Relaxed structures: Hf2ZnC

One point defect at a time was put into Hf2ZnC: C vacancy; Zn vacancy; Hf vacancy. The perfect cell has 28 atoms. Its lattice was held, and the atoms relaxed.

A neutral C vacancy in Hf2ZnC (R-3m), 28-atom cell, relaxed in r2SCAN:
{"group": "R-3", "cell": {"a": 8.63, "c": 20.832}, "sites": [["C", "18f", 0.0481, 0.8091, 0.1666], ["Hf", "6c", 0, 0, 0.2268], ["Hf", "18f", 0.0472, 0.8096, 0.8937], ["Hf", "18f", 0.0487, 0.8043, 0.4377], ["Zn", "3a", 0, 0, 0], ["Zn", "18f", 0.0485, 0.8117, 0.6667]]}

A neutral Zn vacancy in Hf2ZnC (R-3m), 28-atom cell, relaxed in r2SCAN:
{"group": "R-3", "cell": {"a": 8.63, "c": 20.832}, "sites": [["C", "3b", 0, 0, 0.5], ["C", "18f", 0.046, 0.808, 0.1662], ["Hf", "6c", 0, 0, 0.2258], ["Hf", "18f", 0.0473, 0.8076, 0.895], ["Hf", "18f", 0.0482, 0.8101, 0.4393], ["Zn", "18f", 0.0489, 0.8134, 0.6671]]}

A neutral Hf vacancy in Hf2ZnC (R-3m), 28-atom cell, relaxed in r2SCAN:
{"group": "R3", "cell": {"a": 8.63, "c": 20.832}, "sites": [["C", "3a", 0, 0, 0.9295], ["C", "9b", 0.0492, 0.7989, 0.5916], ["C", "9b", 0.1377, 0.4276, 0.9305], ["Hf", "3a", 0, 0, 0.2031], ["Hf", "9b", 0.0433, 0.8045, 0.3234], ["Hf", "9b", 0.0545, 0.8138, 0.8669], ["Hf", "9b", 0.1473, 0.4335, 0.2037], ["Hf", "9b", 0.1476, 0.4258, 0.6559], ["Zn", "3a", 0, 0, 0.4298], ["Zn", "9b", 0.0494, 0.8136, 0.0964], ["Zn", "9b", 0.1697, 0.4587, 0.4255]]}
